Relaxed structures: TiS2

In TiS2, one S atom in 16 was replaced by C or I. All runs used one cell of 24 atoms, in which the atoms and the lattice relaxed.

TiS2 (I41/amd), relaxed in vdW-DF2 (VASP):
{"group": "I4_1/amd", "origin": 2, "cell": {"a": 7.116, "c": 10.019}, "sites": [["S", "16h", 0, 0.0072, 0.7528], ["Ti", "8c", 0, 0, 0]]}

C substituting for S in TiS2 (I41/amd), 1 in 16, relaxed in PBEsol (our DFT code):
24
Lattice="-4.7045 4.7045 0 -4.7958 -4.7958 -0.0539 0.0529 0.0529 9.7091" pbc="T T T"
S -3.549 -1.248 1.194
S -1.162 1.114 1.225
S -5.952 1.155 1.194
S -3.591 3.542 1.225
Ti -3.586 1.118 1.251
Ti -5.985 -1.28 1.356
C -6.208 -1.503 3.288
S -3.515 -3.515 3.616
Ti -5.968 -3.429 3.557
Ti -8.133 -1.263 3.557
S -1.147 -1.147 3.654
S -3.567 1.138 3.652
Ti -3.537 -3.537 5.943
S -5.927 -3.531 6.023
S -8.235 -1.222 6.023
Ti -1.107 -1.107 5.975
S -3.539 -1.129 6.079
S -5.834 1.165 6.079
S -3.561 -3.561 8.431
S -5.912 -1.208 8.527
Ti -3.527 -1.182 8.482
S -1.141 -1.141 8.464
Ti -5.886 1.178 8.482
S -3.481 1.223 8.532

C substituting for S in TiS2 (I41/amd), 1 in 16, relaxed in vdW-DF2 (VASP):
24
Lattice="-4.9347 4.9347 0 -5.0069 -5.0069 -0.0427 0.0415 0.0415 10.133" pbc="T T T"
S -3.753 -1.254 1.238
S -6.189 1.182 1.238
Ti -3.785 1.15 1.292
S -1.246 1.212 1.318
S -3.722 3.689 1.318
Ti -6.274 -1.339 1.462
C -6.524 -1.589 3.43
Ti -6.258 -3.548 3.713
Ti -8.483 -1.323 3.713
S -3.709 -3.709 3.817
S -3.705 1.23 3.782
S -1.184 -1.184 3.865
Ti -3.708 -3.708 6.176
Ti -1.155 -1.155 6.206
S -6.157 -3.722 6.266
S -8.657 -1.223 6.266
S -3.675 -1.222 6.383
S -6.157 1.259 6.383
S -3.688 -3.688 8.806
Ti -3.702 -1.253 8.841
S -1.244 -1.244 8.816
Ti -6.188 1.233 8.841
S -6.152 -1.217 8.925
S -3.691 1.244 8.949

C substituting for S in TiS2 (I41/amd), 1 in 16, relaxed in r2SCAN (VASP):
24
Lattice="-4.8029 4.8029 0 -4.8939 -4.8939 -0.0479 0.047 0.047 9.8656" pbc="T T T"
S -3.653 -1.246 1.203
S -6.049 1.15 1.203
Ti -3.663 1.14 1.261
S -1.214 1.167 1.266
S -3.636 3.589 1.266
Ti -6.113 -1.31 1.388
C -6.357 -1.554 3.336
Ti -6.096 -3.494 3.618
Ti -8.297 -1.294 3.618
S -3.618 -3.618 3.7
S -1.15 -1.15 3.747
S -3.618 1.185 3.681
Ti -3.618 -3.618 6.046
S -6.024 -3.63 6.103
S -8.433 -1.221 6.103
Ti -1.136 -1.136 6.075
S -3.59 -1.187 6.196
S -5.99 1.213 6.196
S -3.611 -3.611 8.561
Ti -3.608 -1.214 8.619
S -1.198 -1.198 8.588
Ti -6.017 1.195 8.619
S -6.008 -1.205 8.682
S -3.588 1.215 8.688

C substituting for S in TiS2 (I41/amd), 1 in 16, relaxed in LDA (CP2K):
24
Lattice="-4.6473 4.6473 0 -4.7297 -4.7297 -0.0543 0.0531 0.0531 9.5915" pbc="T T T"
S -3.49 -1.236 1.188
Ti -3.538 1.109 1.232
S -1.136 1.093 1.201
S -5.883 1.157 1.188
S -3.554 3.511 1.201
Ti -5.902 -1.254 1.335
C -6.118 -1.471 3.251
Ti -5.885 -3.381 3.515
Ti -8.029 -1.237 3.515
S -3.456 -3.456 3.568
S -1.14 -1.14 3.599
S -3.532 1.115 3.615
Ti -3.488 -3.488 5.876
Ti -1.092 -1.092 5.905
S -5.86 -3.471 5.955
S -8.119 -1.212 5.955
S -3.503 -1.103 5.997
S -5.75 1.144 5.997
S -3.524 -3.524 8.336
S -5.846 -1.199 8.416
Ti -3.48 -1.163 8.38
S -1.114 -1.114 8.369
Ti -5.81 1.167 8.38
S -3.426 1.221 8.417

I substituting for S in TiS2 (I41/amd), 1 in 16, relaxed in PBEsol (our DFT code):
24
Lattice="-4.9321 4.9321 0 -4.8224 -4.8224 0.0841 -0.0839 -0.0839 9.719" pbc="T T T"
Ti -6.051 -1.119 1.032
S -3.687 -1.161 1.202
S -6.093 1.245 1.202
Ti -3.612 1.32 1.189
S -6.079 -3.554 1.335
S -8.487 -1.147 1.335
S -3.653 1.279 3.621
S -3.72 -3.72 3.738
S -1.324 -1.324 3.676
Ti -1.28 0.998 3.677
Ti -3.934 3.652 3.677
I -5.941 -1.009 3.863
S -1.299 1.129 6.061
S -3.803 3.633 6.061
Ti -3.684 -3.684 6.212
S -3.669 -1.295 6.15
Ti -1.265 -1.265 6.195
S -6.228 1.263 6.15
S -6.128 -1.196 8.455
Ti -3.679 -1.229 8.541
S -3.745 1.187 8.507
Ti -6.162 1.253 8.541
S -3.664 -3.664 8.571
S -1.256 -1.256 8.562

I substituting for S in TiS2 (I41/amd), 1 in 16, relaxed in vdW-DF2 (VASP):
24
Lattice="-5.1528 5.1528 0 -5.0486 -5.0486 0.0973 -0.0968 -0.0968 10.2117" pbc="T T T"
Ti -6.308 -1.155 1.058
S -3.893 -1.2 1.201
S -6.352 1.26 1.201
Ti -3.712 1.44 1.272
S -6.396 -3.688 1.435
S -8.841 -1.243 1.435
S -3.783 1.369 3.741
S -1.358 -1.358 3.87
Ti -1.337 1.01 3.895
Ti -4.143 3.816 3.895
S -3.958 -3.958 3.954
I -6.228 -1.075 4.044
S -1.342 1.122 6.321
S -4.031 3.811 6.321
S -3.813 -1.409 6.506
S -6.562 1.34 6.506
Ti -3.841 -3.841 6.586
Ti -1.337 -1.337 6.564
S -6.395 -1.242 8.925
S -3.822 -3.822 8.958
S -1.359 -1.359 8.961
Ti -3.87 -1.276 8.992
S -3.962 1.191 8.974
Ti -6.428 1.283 8.992

I substituting for S in TiS2 (I41/amd), 1 in 16, relaxed in r2SCAN (VASP):
24
Lattice="-5.015 5.015 0 -4.9243 -4.9243 0.0835 -0.0831 -0.0831 9.9387" pbc="T T T"
Ti -6.168 -1.153 1.052
S -3.78 -1.165 1.194
S -6.18 1.235 1.194
Ti -3.681 1.334 1.218
S -6.224 -3.609 1.392
S -8.624 -1.209 1.392
S -3.695 1.32 3.67
S -1.322 -1.322 3.788
Ti -1.3 1.021 3.754
Ti -3.994 3.715 3.754
S -3.825 -3.825 3.85
I -6.072 -1.057 3.933
S -1.292 1.123 6.167
S -3.892 3.723 6.167
Ti -3.766 -3.766 6.347
S -3.717 -1.342 6.321
Ti -1.294 -1.294 6.336
S -6.357 1.298 6.321
S -3.716 -3.716 8.727
Ti -3.749 -1.261 8.731
S -1.308 -1.308 8.721
S -6.229 -1.214 8.686
S -3.836 1.179 8.738
Ti -6.276 1.266 8.731

I substituting for S in TiS2 (I41/amd), 1 in 16, relaxed in HSE06 (our DFT code):
24
Lattice="-4.9878 4.9878 0 -4.9035 -4.9035 0.0836 -0.083 -0.083 9.9143" pbc="T T T"
Ti -6.144 -1.156 1.053
S -3.759 -1.16 1.188
S -6.148 1.229 1.188
Ti -3.671 1.317 1.237
S -6.196 -3.589 1.394
S -8.576 -1.209 1.394
Ti -1.29 1.025 3.746
S -3.686 1.302 3.659
Ti -3.963 3.698 3.746
S -3.812 -3.812 3.839
S -1.313 -1.313 3.781
I -6.05 -1.062 3.921
S -1.279 1.119 6.149
S -3.869 3.709 6.149
Ti -3.753 -3.753 6.326
S -3.699 -1.333 6.305
Ti -1.3 -1.3 6.306
S -6.32 1.289 6.305
S -3.699 -3.699 8.694
Ti -3.73 -1.251 8.715
S -1.307 -1.307 8.691
S -6.2 -1.212 8.674
S -3.821 1.166 8.719
Ti -6.239 1.257 8.715

I substituting for S in TiS2 (I41/amd), 1 in 16, relaxed in LDA (CP2K):
24
Lattice="-4.8685 4.8685 0 -4.7637 -4.7637 0.0779 -0.0777 -0.0777 9.5892" pbc="T T T"
Ti -5.978 -1.109 1.02
S -3.629 -1.158 1.194
S -6.027 1.24 1.194
Ti -3.567 1.301 1.171
S -5.994 -3.525 1.294
S -8.394 -1.125 1.294
S -1.314 -1.314 3.613
Ti -1.26 0.988 3.623
S -3.611 1.258 3.581
Ti -3.88 3.609 3.623
S -3.661 -3.661 3.672
I -5.856 -0.988 3.817
S -1.289 1.127 5.991
S -3.741 3.58 5.991
Ti -3.636 -3.636 6.127
S -3.624 -1.267 6.06
Ti -1.244 -1.244 6.11
S -6.135 1.245 6.06
S -6.058 -1.189 8.332
Ti -3.631 -1.212 8.427
Ti -6.08 1.238 8.427
S -3.686 1.183 8.379
S -3.627 -3.627 8.465
S -1.227 -1.227 8.459
